Ta2Br5Cl3 (Cm)

Ta2Br5Cl3 was built from NbCl4 (C2/m) by replacing 62.5% of the Cl by Br in an ordered pattern, then replacing Nb by Ta.

How was it computed?
Structure relaxed by PBE+D3(BJ) in a DFT program. Also run on that structure: the hybrid r2SCANh and r2SCAN+SOC.

Computing times, on virtual CPUs of a shared Intel Xeon (Granite Rapids) server
Method | k-points | One run
PBE+D3(BJ) | 5×5×4 | 2 min on 1 CPU
r2SCAN+SOC | 5×5×4 | 7.6 min on 2 CPUs
r2SCANh | 3×3×3 | 8.4 min on 2 CPUs
One run is the wall time to compute the 10-atom cell from scratch, at fixed geometry with those k-points, plus any analysis of its bands, orbitals and charges, which differs between methods.

The formation energy's elemental references include the Br2 molecule.

What does the calculation predict?
Property | Method and value
Band gap (eV) | PBE+D3(BJ) gives 0.92, r2SCANh gives 1.84, r2SCAN+SOC gives 1.16
Formation energy (eV/atom) | PBE+D3(BJ) gives −1.224
Volume per atom (Å³) | PBE+D3(BJ) gives 27.36
Bulk modulus (GPa) | PBE+D3(BJ) gives 16
Harmonic-mean electron mass (m_e) | PBE+D3(BJ) gives 1.801, r2SCAN+SOC gives 1.938
Shear modulus (GPa) | PBE+D3(BJ) gives 8

In PBE+D3(BJ) the gap is nearly direct; the valence edge is mainly Ta d; the conduction edge is mainly Ta d.

What is known of its stability?
At 0 K, PBE+D3(BJ) finds no imaginary vibration at the zone centre.

Where are the atoms?
data_Ta2Br5Cl3
_symmetry_space_group_name_H-M 'Cm'
_symmetry_Int_Tables_number 8
_cell_length_a 12.208
_cell_length_b 6.925
_cell_length_c 8.612
_cell_angle_alpha 90
_cell_angle_beta 131.28
_cell_angle_gamma 90
loop_
_atom_site_label
_atom_site_fract_x
_atom_site_fract_y
_atom_site_fract_z
Cl1 0.68 0 0.1427
Cl2 0.3257 0 0.8623
Br1 0.7794 0 0.8263
Cl3 0.2064 0 0.1623
Br2 0.4645 0.253 0.6837
Br3 0.0382 0.2471 0.3182
Ta1 0.0015 0.2201 0.0013